LaMn4Bi12 (Im-3)

The starting structure is that of LaRu4Sb12 (Im-3), with Ru replaced by Mn, and Sb replaced by Bi.

Method
VASP relaxed the atoms and the lattice in PBE, with PBE PAW potentials (Mn_pv, La, Bi), a 520 eV cutoff, Gaussian smearing of 0.1 eV and 4×4×4 k-points along the computed cell's own vectors. The spins are collinear and spin–orbit coupling is left out, so no moment has an orbital part. An atom's moment is the part within a sphere round it, so the atoms' moments needn't add up to the cell's. In a test, such moments on V to Ni lay typically 0.2 to 0.4 μB from measured ordered moments. In a test, a search of spin orders like the one below ended with antiparallel spins for three in four known antiferromagnets, and with parallel ones for seven in eight ferromagnets.

Computing times, on virtual CPUs of a shared server
Method | k-points | Work | Runs | Total CPU time
PBE (VASP) | 4×4×4 | 1 cell of 17 atoms, relaxed | 5 | 2.6 h
A total includes any relaxation, mostly from another method's geometry, and further runs for band edges, spin states, other properties or references, whose cells and meshes can differ.

The PBE formation energy is against the pure elements, each relaxed by the same method, and has no fitted corrections. In a test on known compounds, such values lay typically 0.05 eV per atom from measured enthalpies, and over 0.18 in one case of ten.

Structure
The crystal is cubic (Im-3). Its 17-atom cell in extended XYZ format, in Å:
17
Lattice="-4.9938 4.9938 4.9938 4.9938 -4.9938 4.9938 4.9938 4.9938 -4.9938" pbc="T T T"
Mn 2.497 2.497 -2.497
Mn -2.497 2.497 2.497
Mn 2.497 -2.497 2.497
Mn 2.497 2.497 2.497
La 0 0 0
Bi 6.671 0 1.576
Bi -1.677 4.994 3.418
Bi 1.677 4.994 3.418
Bi 3.317 0 1.576
Bi 0 1.576 6.671
Bi 4.994 3.418 -1.677
Bi 4.994 3.418 1.677
Bi 0 1.576 3.317
Bi 1.576 6.671 0
Bi 3.418 -1.677 4.994
Bi 3.418 1.677 4.994
Bi 1.576 3.317 0

Spin moments in μB, in the same order of atoms:
PBE: 3.29 3.29 3.29 3.29 −0.08 −0.10 −0.10 −0.10 −0.10 −0.10 −0.10 −0.10 −0.10 −0.10 −0.10 −0.10 −0.10

Results
Property | Method and value
Net spin moment of the 17-atom cell | PBE gives 12.31 μB
Formation energy | PBE gives 0.050 eV/atom
Volume | PBE gives 29.30 Å³ per atom

In PBE the state given has parallel spins, and no gap or one of under 0.1 eV. Its spins started with sizes of 4 μB on Mn. The crystal was first relaxed from a start with parallel spins, and two other patterns of signs were then tried at that geometry. The first state is the one given. The nearest other had antiparallel spins that don't cancel, with a net moment of 5.35 μB for this cell, and lay 4 meV per atom of Mn above it. So small a difference leaves the true order open. The relaxation kept the symmetry of the atoms and their starting spins. Any distortions of under 0.02 Å were then averaged out.

As the formation energy is positive, the crystal is unstable against its elements in this method.